Relaxed structures: Cd3InGaO6

The amount of N in Cd3InGaO6 was varied, by putting it in place of one O atom (site 5 of 6) in cells of 44 and 11 atoms. In each cell the atoms and the lattice relaxed.

Cd3InGaO6 (R3m), relaxed in r2SCAN:
{"group": "R3m", "cell": {"a": 3.451, "c": 44.782}, "sites": [["Cd", "3a", 0, 0, 0.2647], ["Cd", "3a", 0, 0, 0.7414], ["Cd", "3a", 0, 0, 0.8635], ["Ga", "3a", 0, 0, 0.1357], ["In", "3a", 0, 0, 0.0031], ["O", "3a", 0, 0, 0.0927], ["O", "3a", 0, 0, 0.1785], ["O", "3a", 0, 0, 0.3136], ["O", "3a", 0, 0, 0.6923], ["O", "3a", 0, 0, 0.8022], ["O", "3a", 0, 0, 0.9123]]}

Cd3InGaO6 (R3m), relaxed in PBEsol:
{"group": "R3m", "cell": {"a": 3.449, "c": 44.631}, "sites": [["Cd", "3a", 0, 0, 0.1363], ["Cd", "3a", 0, 0, 0.2587], ["Cd", "3a", 0, 0, 0.7353], ["Ga", "3a", 0, 0, 0.8643], ["In", "3a", 0, 0, 0.997], ["O", "3a", 0, 0, 0.0876], ["O", "3a", 0, 0, 0.1978], ["O", "3a", 0, 0, 0.3077], ["O", "3a", 0, 0, 0.6866], ["O", "3a", 0, 0, 0.8211], ["O", "3a", 0, 0, 0.9075]]}

Cd3InGaO6 (R3m), relaxed in HSE06:
{"group": "R3m", "cell": {"a": 3.454, "c": 44.657}, "sites": [["Cd", "3a", 0, 0, 0.1366], ["Cd", "3a", 0, 0, 0.2585], ["Cd", "3a", 0, 0, 0.7354], ["Ga", "3a", 0, 0, 0.8643], ["In", "3a", 0, 0, 0.997], ["O", "3a", 0, 0, 0.0876], ["O", "3a", 0, 0, 0.1978], ["O", "3a", 0, 0, 0.3078], ["O", "3a", 0, 0, 0.6864], ["O", "3a", 0, 0, 0.8213], ["O", "3a", 0, 0, 0.9074]]}

N substituting for O (site 5 of 6) in Cd3InGaO6 (R3m), 4.17% N, spin-polarized, relaxed in r2SCAN:
{"group": "R3m", "cell": {"a": 6.923, "c": 44.645}, "sites": [["Cd", "3a", 0, 0, 0.2653], ["Cd", "3a", 0, 0, 0.7436], ["Cd", "3a", 0, 0, 0.8639], ["Cd", "9b", 0.0013, 0.5006, 0.2646], ["Cd", "9b", 0.0027, 0.5013, 0.7408], ["Cd", "9b", 0.1668, 0.3336, 0.1967], ["Ga", "3a", 0, 0, 0.1357], ["Ga", "9b", 0.0021, 0.501, 0.1356], ["In", "3a", 0, 0, 0.0026], ["In", "9b", 0.0005, 0.5003, 0.004], ["N", "3a", 0, 0, 0.6931], ["O", "3a", 0, 0, 0.093], ["O", "3a", 0, 0, 0.1784], ["O", "3a", 0, 0, 0.3143], ["O", "3a", 0, 0, 0.8007], ["O", "3a", 0, 0, 0.9125], ["O", "9b", 0.0016, 0.5008, 0.9121], ["O", "9b", 0.0032, 0.5016, 0.6922], ["O", "9b", 0.0042, 0.5021, 0.0924], ["O", "9b", 0.1667, 0.3335, 0.6466], ["O", "9b", 0.1673, 0.3345, 0.1355], ["O", "9b", 0.1677, 0.3354, 0.5117]]}

N substituting for O (site 5 of 6) in Cd3InGaO6 (R3m), 4.17% N, spin-polarized, relaxed in PBEsol:
{"group": "R3m", "cell": {"a": 6.886, "c": 44.805}, "sites": [["Cd", "3a", 0, 0, 0.1367], ["Cd", "3a", 0, 0, 0.2603], ["Cd", "3a", 0, 0, 0.7347], ["Cd", "9b", 0.0011, 0.5006, 0.7355], ["Cd", "9b", 0.0014, 0.5007, 0.2587], ["Cd", "9b", 0.1672, 0.3343, 0.4695], ["Ga", "3a", 0, 0, 0.8644], ["Ga", "9b", 0.0003, 0.5002, 0.8641], ["In", "3a", 0, 0, 0.9972], ["In", "9b", 0.0015, 0.5008, 0.9968], ["N", "3a", 0, 0, 0.3076], ["O", "3a", 0, 0, 0.0883], ["O", "3a", 0, 0, 0.1971], ["O", "3a", 0, 0, 0.6861], ["O", "3a", 0, 0, 0.8213], ["O", "3a", 0, 0, 0.9076], ["O", "9b", 0.0028, 0.5014, 0.9071], ["O", "9b", 0.0048, 0.5024, 0.6872], ["O", "9b", 0.1667, 0.3335, 0.531], ["O", "9b", 0.1671, 0.3341, 0.6409], ["O", "9b", 0.1674, 0.3348, 0.421], ["O", "9b", 0.1675, 0.335, 0.1544]]}

N substituting for O (site 5 of 6) in Cd3InGaO6 (R3m), 4.17% N, spin-polarized, relaxed in HSE06:
{"group": "R3m", "cell": {"a": 6.932, "c": 44.542}, "sites": [["Cd", "3a", 0, 0, 0.2649], ["Cd", "3a", 0, 0, 0.744], ["Cd", "3a", 0, 0, 0.8636], ["Cd", "9b", 0.0001, 0.5, 0.8633], ["Cd", "9b", 0.0006, 0.5003, 0.2645], ["Cd", "9b", 0.0021, 0.5011, 0.741], ["Ga", "3a", 0, 0, 0.1357], ["Ga", "9b", 0.002, 0.501, 0.1357], ["In", "3a", 0, 0, 0.0026], ["In", "9b", 0.0021, 0.501, 0.0037], ["N", "3a", 0, 0, 0.6924], ["O", "3a", 0, 0, 0.0928], ["O", "3a", 0, 0, 0.1786], ["O", "3a", 0, 0, 0.3141], ["O", "3a", 0, 0, 0.8013], ["O", "3a", 0, 0, 0.9124], ["O", "9b", 0.001, 0.5005, 0.9123], ["O", "9b", 0.0025, 0.5012, 0.6922], ["O", "9b", 0.0032, 0.5016, 0.0923], ["O", "9b", 0.1669, 0.3337, 0.6466], ["O", "9b", 0.1672, 0.3343, 0.512], ["O", "9b", 0.1672, 0.3344, 0.1355]]}

N substituting for O (site 5 of 6) in Cd3InGaO6 (R3m), 16.7% N, spin-polarized, relaxed in r2SCAN:
11
Lattice="1.7244 -2.9867 0 1.7244 2.9867 0 -1.7244 0.9956 15.1021" pbc="T T T"
O 1.724 0.996 0.958
Cd 1.724 0.996 3.155
O 0 0 4.001
Cd 0 0 6.195
O 1.724 0.996 7.001
O 0 0 8.917
Ga 1.724 0.996 8.927
O 1.724 0.996 10.841
Cd 0 0 11.705
N 0 0 13.89
In 1.724 0.996 15.023

N substituting for O (site 5 of 6) in Cd3InGaO6 (R3m), 16.7% N, spin-polarized, relaxed in PBEsol:
11
Lattice="1.7212 -2.9812 0 1.7212 2.9812 0 -1.7212 0.9937 15.0283" pbc="T T T"
O 1.721 0.994 0.948
Cd 1.721 0.994 3.119
O 0 0 3.976
Cd 0 0 6.149
O 1.721 0.994 6.963
O 0 0 8.887
Ga 1.721 0.994 8.892
O 1.721 0.994 10.809
Cd 0 0 11.682
N 0 0 13.83
In 1.721 0.994 14.916

N substituting for O (site 5 of 6) in Cd3InGaO6 (R3m), 16.7% N, spin-polarized, relaxed in HSE06:
11
Lattice="1.7293 -2.9952 0 1.7293 2.9952 0 -1.7293 0.9984 15.072" pbc="T T T"
O 1.729 0.998 0.963
Cd 1.729 0.998 3.172
O 0 0 3.988
Cd 0 0 6.195
O 1.729 0.998 6.972
O 0 0 8.888
Ga 1.729 0.998 8.904
O 1.729 0.998 10.817
Cd 0 0 11.651
N 0 0 13.859
In 1.729 0.998 15.023
